Crystal record: Zr4IrCu3 (P4/mmm)

The starting structure is that of CuZr (Pm-3m), with 1/4 of the Cu replaced by Ir in one ordered arrangement.

The geometry is from PBEsol (VASP, 500 eV cutoff) under symmetry constraints. Values from the machine-learned potential MACE-MPA-0 and revPBE (GPAW) follow a separate relaxation.

Computing times, on virtual CPUs of a shared server
Method | k-points | One run
PBEsol (VASP) | 6×6×12 | not given
revPBE (GPAW) | 6×6×12 | 1.9 min on 8 CPUs
r2SCAN (VASP) | 6×6×12 | not given
MACE-MPA-0 | n/a | under 1 s on 1 CPU
One run is the wall time to compute the 8-atom cell from scratch, at fixed geometry with those k-points, plus any analysis of its bands, orbitals and charges, which differs between methods.

The density of states is a broadened average over interpolated bands, and can be 20% or more from the value at the Fermi level itself.

data_Zr4IrCu3
_symmetry_space_group_name_H-M 'P4/mmm'
_symmetry_Int_Tables_number 123
_cell_length_a 6.47
_cell_length_b 6.47
_cell_length_c 3.244
_cell_angle_alpha 90
_cell_angle_beta 90
_cell_angle_gamma 90
loop_
_atom_site_label
_atom_site_fract_x
_atom_site_fract_y
_atom_site_fract_z
Cu1 0 0.5 0
Cu2 0 0 0
Zr1 0.2501 0.2501 0.5
Ir1 0.5 0.5 0

Property | PBEsol | MACE-MPA-0 | revPBE
Formation energy (eV/atom) | −0.317 | −0.311 | −0.324
Volume per atom (Å³) | 16.97 | 17.65 | 17.91
Bulk modulus (GPa) | n/a | 119 | n/a
Density of states at E_F (states/eV per atom) | 0.97 | n/a | 1.04
Highest phonon at Γ (cm⁻¹) | n/a | 172 | n/a

It has no band gap in PBEsol.

At 0 K, local-orbital RPBE in the program SIESTA finds no imaginary vibration at the zone centre, though MACE-MPA-0 finds it unstable, with imaginary vibration at the zone centre (down to 46i cm⁻¹).